Relaxed structures: Ti3AlC2

The amount of Au in Ti3AlC2 was varied, by putting it in place of one Al atom in cells of 48 and 24 atoms. In each cell the atoms and the lattice relaxed.

Ti3AlC2 (P63/mmc), relaxed in optPBE-vdW (VASP):
{"group": "P6_3/mmc", "cell": {"a": 3.09, "c": 18.677}, "sites": [["Al", "2b", 0, 0, 0.25], ["C", "4f", "1/3", "2/3", 0.5695], ["Ti", "2a", 0, 0, 0], ["Ti", "4f", "1/3", "2/3", 0.1273]]}

Ti3AlC2 (P63/mmc), relaxed in optB88-vdW (CP2K):
{"group": "P6_3/mmc", "cell": {"a": 3.085, "c": 18.632}, "sites": [["Al", "2b", 0, 0, 0.25], ["C", "4f", "1/3", "2/3", 0.5696], ["Ti", "2a", 0, 0, 0], ["Ti", "4f", "1/3", "2/3", 0.1273]]}

Au substituting for Al in Ti3AlC2 (P63/mmc), 12.5% Au, relaxed in r2SCAN (our DFT code):
{"group": "P-6m2", "cell": {"a": 6.134, "c": 18.678}, "sites": [["Al", "1b", 0, 0, 0.5], ["Al", "3j", 0.5058, 0.0116, 0], ["Al", "3k", 0.0003, 0.5002, 0.5], ["Au", "1a", 0, 0, 0], ["C", "2h", "1/3", "2/3", 0.1812], ["C", "2i", "2/3", "1/3", 0.3199], ["C", "6n", 0.1667, 0.3333, 0.3198], ["C", "6n", 0.3328, 0.1664, 0.1811], ["Ti", "2g", 0, 0, 0.2506], ["Ti", "2h", "1/3", "2/3", 0.3775], ["Ti", "2i", "2/3", "1/3", 0.1241], ["Ti", "6n", 0.0002, 0.5001, 0.2506], ["Ti", "6n", 0.1666, 0.3332, 0.1236], ["Ti", "6n", 0.3332, 0.1666, 0.3775]]}

Au substituting for Al in Ti3AlC2 (P63/mmc), 12.5% Au, relaxed in PBEsol (our DFT code):
{"group": "P-6m2", "cell": {"a": 6.095, "c": 18.551}, "sites": [["Al", "1b", 0, 0, 0.5], ["Al", "3j", 0.5054, 0.0107, 0], ["Al", "3k", 0.0002, 0.5001, 0.5], ["Au", "1a", 0, 0, 0], ["C", "2h", "1/3", "2/3", 0.1814], ["C", "2i", "2/3", "1/3", 0.3196], ["C", "6n", 0.1667, 0.3333, 0.3195], ["C", "6n", 0.3329, 0.1665, 0.1814], ["Ti", "2g", 0, 0, 0.2506], ["Ti", "2h", "1/3", "2/3", 0.3772], ["Ti", "2i", "2/3", "1/3", 0.1243], ["Ti", "6n", 0.0002, 0.5001, 0.2506], ["Ti", "6n", 0.1665, 0.333, 0.1238], ["Ti", "6n", 0.3332, 0.1666, 0.3772]]}

Au substituting for Al in Ti3AlC2 (P63/mmc), 12.5% Au, relaxed in optPBE-vdW (VASP):
{"group": "P-6m2", "cell": {"a": 6.176, "c": 18.726}, "sites": [["Al", "1b", 0, 0, 0.5], ["Al", "3j", 0.506, 0.012, 0], ["Al", "3k", 0.0003, 0.5002, 0.5], ["Au", "1a", 0, 0, 0], ["C", "2h", "1/3", "2/3", 0.1812], ["C", "2i", "2/3", "1/3", 0.3201], ["C", "6n", 0.1667, 0.3333, 0.32], ["C", "6n", 0.3329, 0.1664, 0.1811], ["Ti", "2g", 0, 0, 0.2507], ["Ti", "2h", "1/3", "2/3", 0.3778], ["Ti", "2i", "2/3", "1/3", 0.124], ["Ti", "6n", 0.0001, 0.5, 0.2507], ["Ti", "6n", 0.1667, 0.3335, 0.1236], ["Ti", "6n", 0.3332, 0.1666, 0.3778]]}

Au substituting for Al in Ti3AlC2 (P63/mmc), 12.5% Au, relaxed in r2SCAN+SOC (our DFT code):
{"group": "P-6m2", "cell": {"a": 6.133, "c": 18.67}, "sites": [["Al", "1b", 0, 0, 0.5], ["Al", "3j", 0.5059, 0.0118, 0], ["Al", "3k", 0.0002, 0.5001, 0.5], ["Au", "1a", 0, 0, 0], ["C", "2h", "1/3", "2/3", 0.181], ["C", "2i", "2/3", "1/3", 0.3198], ["C", "6n", 0.1667, 0.3333, 0.3197], ["C", "6n", 0.3328, 0.1664, 0.181], ["Ti", "2g", 0, 0, 0.2505], ["Ti", "2h", "1/3", "2/3", 0.3775], ["Ti", "2i", "2/3", "1/3", 0.124], ["Ti", "6n", 0.0003, 0.5001, 0.2505], ["Ti", "6n", 0.1666, 0.3331, 0.1234], ["Ti", "6n", 0.3332, 0.1666, 0.3775]]}

Au substituting for Al in Ti3AlC2 (P63/mmc), 12.5% Au, relaxed in HSE06 (our DFT code):
{"group": "P-6m2", "cell": {"a": 6.106, "c": 18.614}, "sites": [["Al", "1b", 0, 0, 0.5], ["Al", "3j", 0.5057, 0.0114, 0], ["Al", "3k", 0.0005, 0.5003, 0.5], ["Au", "1a", 0, 0, 0], ["C", "2h", "1/3", "2/3", 0.1816], ["C", "2i", "2/3", "1/3", 0.3201], ["C", "6n", 0.1667, 0.3333, 0.3199], ["C", "6n", 0.3329, 0.1665, 0.1814], ["Ti", "2g", 0, 0, 0.2508], ["Ti", "2h", "1/3", "2/3", 0.3774], ["Ti", "2i", "2/3", "1/3", 0.1246], ["Ti", "6n", 0.0001, 0.5001, 0.2509], ["Ti", "6n", 0.1667, 0.3335, 0.1243], ["Ti", "6n", 0.3331, 0.1666, 0.3774]]}

Au substituting for Al in Ti3AlC2 (P63/mmc), 25% Au, relaxed in r2SCAN (our DFT code):
{"group": "P-6m2", "cell": {"a": 3.07, "c": 37.233}, "sites": [["Al", "1b", 0, 0, 0.5], ["Al", "2g", 0, 0, 0.2498], ["Au", "1a", 0, 0, 0], ["C", "2h", "1/3", "2/3", 0.1594], ["C", "2h", "1/3", "2/3", 0.3401], ["C", "2i", "2/3", "1/3", 0.0898], ["C", "2i", "2/3", "1/3", 0.4096], ["Ti", "2g", 0, 0, 0.1247], ["Ti", "2g", 0, 0, 0.3749], ["Ti", "2h", "1/3", "2/3", 0.0608], ["Ti", "2h", "1/3", "2/3", 0.4384], ["Ti", "2i", "2/3", "1/3", 0.1883], ["Ti", "2i", "2/3", "1/3", 0.3113]]}

Au substituting for Al in Ti3AlC2 (P63/mmc), 25% Au, relaxed in PBEsol (our DFT code):
{"group": "P-6m2", "cell": {"a": 3.05, "c": 36.965}, "sites": [["Al", "1b", 0, 0, 0.5], ["Al", "2g", 0, 0, 0.2497], ["Au", "1a", 0, 0, 0], ["C", "2h", "1/3", "2/3", 0.1592], ["C", "2h", "1/3", "2/3", 0.3402], ["C", "2i", "2/3", "1/3", 0.0899], ["C", "2i", "2/3", "1/3", 0.4095], ["Ti", "2g", 0, 0, 0.1246], ["Ti", "2g", 0, 0, 0.3748], ["Ti", "2h", "1/3", "2/3", 0.0608], ["Ti", "2h", "1/3", "2/3", 0.4383], ["Ti", "2i", "2/3", "1/3", 0.1881], ["Ti", "2i", "2/3", "1/3", 0.3113]]}

Au substituting for Al in Ti3AlC2 (P63/mmc), 25% Au, relaxed in optPBE-vdW (VASP):
{"group": "P-6m2", "cell": {"a": 3.092, "c": 37.333}, "sites": [["Al", "1b", 0, 0, 0.5], ["Al", "2g", 0, 0, 0.2499], ["Au", "1a", 0, 0, 0], ["C", "2h", "1/3", "2/3", 0.1597], ["C", "2h", "1/3", "2/3", 0.3402], ["C", "2i", "2/3", "1/3", 0.09], ["C", "2i", "2/3", "1/3", 0.4097], ["Ti", "2g", 0, 0, 0.125], ["Ti", "2g", 0, 0, 0.375], ["Ti", "2h", "1/3", "2/3", 0.0611], ["Ti", "2h", "1/3", "2/3", 0.4386], ["Ti", "2i", "2/3", "1/3", 0.1886], ["Ti", "2i", "2/3", "1/3", 0.3113]]}

Au substituting for Al in Ti3AlC2 (P63/mmc), 25% Au, relaxed in r2SCAN+SOC (our DFT code):
{"group": "P-6m2", "cell": {"a": 3.07, "c": 37.202}, "sites": [["Al", "1b", 0, 0, 0.5], ["Al", "2g", 0, 0, 0.2496], ["Au", "1a", 0, 0, 0], ["C", "2h", "1/3", "2/3", 0.1591], ["C", "2h", "1/3", "2/3", 0.34], ["C", "2i", "2/3", "1/3", 0.0895], ["C", "2i", "2/3", "1/3", 0.4095], ["Ti", "2g", 0, 0, 0.1244], ["Ti", "2g", 0, 0, 0.3748], ["Ti", "2h", "1/3", "2/3", 0.0603], ["Ti", "2h", "1/3", "2/3", 0.4384], ["Ti", "2i", "2/3", "1/3", 0.188], ["Ti", "2i", "2/3", "1/3", 0.3111]]}

Au substituting for Al in Ti3AlC2 (P63/mmc), 25% Au, relaxed in HSE06 (our DFT code):
{"group": "P-6m2", "cell": {"a": 3.056, "c": 37.106}, "sites": [["Al", "1b", 0, 0, 0.5], ["Al", "2g", 0, 0, 0.2502], ["Au", "1a", 0, 0, 0], ["C", "2h", "1/3", "2/3", 0.1599], ["C", "2h", "1/3", "2/3", 0.3404], ["C", "2i", "2/3", "1/3", 0.0904], ["C", "2i", "2/3", "1/3", 0.4097], ["Ti", "2g", 0, 0, 0.1253], ["Ti", "2g", 0, 0, 0.3751], ["Ti", "2h", "1/3", "2/3", 0.0614], ["Ti", "2h", "1/3", "2/3", 0.4384], ["Ti", "2i", "2/3", "1/3", 0.1887], ["Ti", "2i", "2/3", "1/3", 0.3116]]}

Au substituting for Al in Ti3AlC2 (P63/mmc), 25% Au, relaxed in optB88-vdW (CP2K):
{"group": "P-6m2", "cell": {"a": 3.085, "c": 37.231}, "sites": [["Al", "1b", 0, 0, 0.5], ["Al", "2g", 0, 0, 0.2498], ["Au", "1a", 0, 0, 0], ["C", "2h", "1/3", "2/3", 0.1596], ["C", "2h", "1/3", "2/3", 0.3401], ["C", "2i", "2/3", "1/3", 0.0899], ["C", "2i", "2/3", "1/3", 0.4097], ["Ti", "2g", 0, 0, 0.1248], ["Ti", "2g", 0, 0, 0.3749], ["Ti", "2h", "1/3", "2/3", 0.0608], ["Ti", "2h", "1/3", "2/3", 0.4386], ["Ti", "2i", "2/3", "1/3", 0.1885], ["Ti", "2i", "2/3", "1/3", 0.3112]]}
